Relaxed structures: Zn2SSe

Films of Zn2SSe with (10-10) faces were cut to different thicknesses. Each has the bulk's composition, and bare surfaces. Indices refer to the conventional cell of the ordered crystal (P63mc). The in-plane lattice was held at the bulk's, and all atoms relaxed.

Zn2SSe (P63mc), relaxed in PBE (VASP):
{"group": "P6_3mc", "cell": {"a": 3.951, "c": 12.941}, "sites": [["S", "2b", "1/3", "2/3", 0.5617], ["Se", "2a", 0, 0, 0.3136], ["Zn", "2a", 0, 0, 0.0055], ["Zn", "2b", "1/3", "2/3", 0.7441]]}

The (10-10) surface of Zn2SSe (P63mc), 3.4 Å film, relaxed in PBE (VASP):
8
Lattice="3.9498 0 0 0 12.9455 0 0 0 15.2782" pbc="T T F"
Se 1.975 2.376 6.277
Zn 1.975 0.088 6.996
Zn 0 3.439 7.12
S 0 11.896 7.079
S 0 5.424 8.199
Zn 0 9.912 8.158
Zn 1.975 6.561 8.282
Se 1.975 8.849 9.001

The (10-10) surface of Zn2SSe (P63mc), 6.8 Å film, relaxed in PBE (VASP):
16
Lattice="3.9498 0 0 0 12.9455 0 0 0 18.6955" pbc="T T F"
S 0 12.14 6.344
Zn 0 10.043 7.02
Zn 1.975 0.032 7.315
Se 1.975 2.478 7.39
Se 1.975 8.757 7.556
Zn 1.975 6.477 8.355
Zn 0 3.088 8.625
S 0 5.531 8.982
S 1.975 12.004 9.714
Zn 1.975 9.56 10.07
Zn 0 0.004 10.341
Se 0 2.284 11.139
Se 0 8.951 11.306
Zn 0 6.505 11.38
Zn 1.975 3.57 11.676
S 1.975 5.667 12.351

The (10-10) surface of Zn2SSe (P63mc), 10.3 Å film, relaxed in PBE (VASP):
24
Lattice="3.9498 0 0 0 12.9455 0 0 0 22.1128" pbc="T T F"
S 0 12.21 6.415
Zn 0 10.106 7.006
Se 1.975 2.519 7.325
Zn 1.975 0.076 7.435
Se 1.975 8.8 7.53
Zn 1.975 6.519 8.322
Zn 0 3.021 8.596
S 0 5.541 8.924
S 1.975 12.091 9.801
Zn 1.975 9.747 9.965
Zn 0 12.792 10.883
Se 0 2.343 11.022
Se 0 8.815 11.091
Zn 0 6.319 11.23
Zn 1.975 3.274 12.147
S 1.975 5.618 12.312
S 0 12.013 13.189
Zn 0 9.493 13.517
Zn 1.975 0.046 13.791
Se 1.975 2.327 14.583
Zn 1.975 6.549 14.678
Se 1.975 8.991 14.788
Zn 0 3.634 15.107
S 0 5.737 15.698
